Relaxed structures: Zn3Se2Te

In Zn3Se2Te, one Se atom in 8 (site 1 of 2) was replaced by P, Cl or Br. All runs used one cell of 24 atoms, in which the atoms and the lattice relaxed.

P substituting for Se (site 1 of 2) in Zn3Se2Te (P3m1), 1 in 8, relaxed in r2SCAN (VASP):
{"group": "P3m1", "cell": {"a": 8.143, "c": 10.152}, "sites": [["P", "1a", 0, 0, 0.9094], ["Se", "1b", "1/3", "2/3", 0.594], ["Se", "3d", 0.0024, 0.5012, 0.9111], ["Se", "3d", 0.3321, 0.166, 0.5903], ["Te", "1c", "2/3", "1/3", 0.2443], ["Te", "3d", 0.1676, 0.3353, 0.2438], ["Zn", "1a", 0, 0, 0.6833], ["Zn", "1b", "1/3", "2/3", 0.3568], ["Zn", "1c", "2/3", "1/3", 0.9793], ["Zn", "3d", 0.1566, 0.3131, 0.9763], ["Zn", "3d", 0.3322, 0.1661, 0.3529], ["Zn", "3d", 0.5017, 0.0035, 0.6699]]}

P substituting for Se (site 1 of 2) in Zn3Se2Te (P3m1), 1 in 8, relaxed in PBEsol (VASP):
{"group": "P3m1", "cell": {"a": 8.095, "c": 10.095}, "sites": [["P", "1a", 0, 0, 0.91], ["Se", "1b", "1/3", "2/3", 0.5939], ["Se", "3d", 0.0027, 0.5014, 0.9113], ["Se", "3d", 0.3316, 0.1658, 0.5907], ["Te", "1c", "2/3", "1/3", 0.2438], ["Te", "3d", 0.1677, 0.3354, 0.2429], ["Zn", "1a", 0, 0, 0.6835], ["Zn", "1b", "1/3", "2/3", 0.3563], ["Zn", "1c", "2/3", "1/3", 0.9795], ["Zn", "3d", 0.1569, 0.3138, 0.9768], ["Zn", "3d", 0.3321, 0.166, 0.3529], ["Zn", "3d", 0.5016, 0.0031, 0.6697]]}

Cl substituting for Se (site 1 of 2) in Zn3Se2Te (P3m1), 1 in 8, relaxed in r2SCAN (VASP):
{"group": "P3m1", "cell": {"a": 8.315, "c": 10.056}, "sites": [["Cl", "1a", 0, 0, 0.9065], ["Se", "1b", "1/3", "2/3", 0.59], ["Se", "3d", 0.3341, 0.1671, 0.594], ["Se", "3d", 0.5011, 0.0023, 0.9101], ["Te", "1c", "2/3", "1/3", 0.2516], ["Te", "3d", 0.1655, 0.3311, 0.2498], ["Zn", "1a", 0, 0, 0.6503], ["Zn", "1b", "1/3", "2/3", 0.3453], ["Zn", "1c", "2/3", "1/3", 0.9886], ["Zn", "3d", 0.0031, 0.5015, 0.6638], ["Zn", "3d", 0.1752, 0.3504, 0.988], ["Zn", "3d", 0.3343, 0.1672, 0.3502]]}

Cl substituting for Se (site 1 of 2) in Zn3Se2Te (P3m1), 1 in 8, relaxed in PBEsol (VASP):
{"group": "P3m1", "cell": {"a": 8.262, "c": 9.997}, "sites": [["Cl", "1a", 0, 0, 0.9075], ["Se", "1b", "1/3", "2/3", 0.5898], ["Se", "3d", 0.3344, 0.1672, 0.5941], ["Se", "3d", 0.5013, 0.0026, 0.9101], ["Te", "1c", "2/3", "1/3", 0.2516], ["Te", "3d", 0.1655, 0.3309, 0.2494], ["Zn", "1a", 0, 0, 0.6512], ["Zn", "1b", "1/3", "2/3", 0.3451], ["Zn", "1c", "2/3", "1/3", 0.9892], ["Zn", "3d", 0.003, 0.5015, 0.6638], ["Zn", "3d", 0.1746, 0.3491, 0.9877], ["Zn", "3d", 0.3341, 0.167, 0.3501]]}

Br substituting for Se (site 1 of 2) in Zn3Se2Te (P3m1), 1 in 8, relaxed in r2SCAN (VASP):
{"group": "P3m1", "cell": {"a": 8.341, "c": 10.096}, "sites": [["Br", "1a", 0, 0, 0.9099], ["Se", "1b", "1/3", "2/3", 0.592], ["Se", "3d", 0.3355, 0.1678, 0.5921], ["Se", "3d", 0.5013, 0.0026, 0.9097], ["Te", "1c", "2/3", "1/3", 0.2502], ["Te", "3d", 0.1663, 0.3327, 0.2515], ["Zn", "1a", 0, 0, 0.6403], ["Zn", "1b", "1/3", "2/3", 0.3494], ["Zn", "1c", "2/3", "1/3", 0.9882], ["Zn", "3d", 0.0028, 0.5014, 0.6636], ["Zn", "3d", 0.1798, 0.3597, 0.991], ["Zn", "3d", 0.3354, 0.1677, 0.3488]]}

Br substituting for Se (site 1 of 2) in Zn3Se2Te (P3m1), 1 in 8, relaxed in PBEsol (VASP):
{"group": "P3m1", "cell": {"a": 8.286, "c": 10.04}, "sites": [["Br", "1a", 0, 0, 0.9109], ["Se", "1b", "1/3", "2/3", 0.5912], ["Se", "3d", 0.3356, 0.1678, 0.5923], ["Se", "3d", 0.5013, 0.0027, 0.9094], ["Te", "1c", "2/3", "1/3", 0.2501], ["Te", "3d", 0.1661, 0.3322, 0.251], ["Zn", "1a", 0, 0, 0.6429], ["Zn", "1b", "1/3", "2/3", 0.3482], ["Zn", "1c", "2/3", "1/3", 0.9885], ["Zn", "3d", 0.003, 0.5015, 0.6633], ["Zn", "3d", 0.1798, 0.3596, 0.9911], ["Zn", "3d", 0.3354, 0.1677, 0.3489]]}
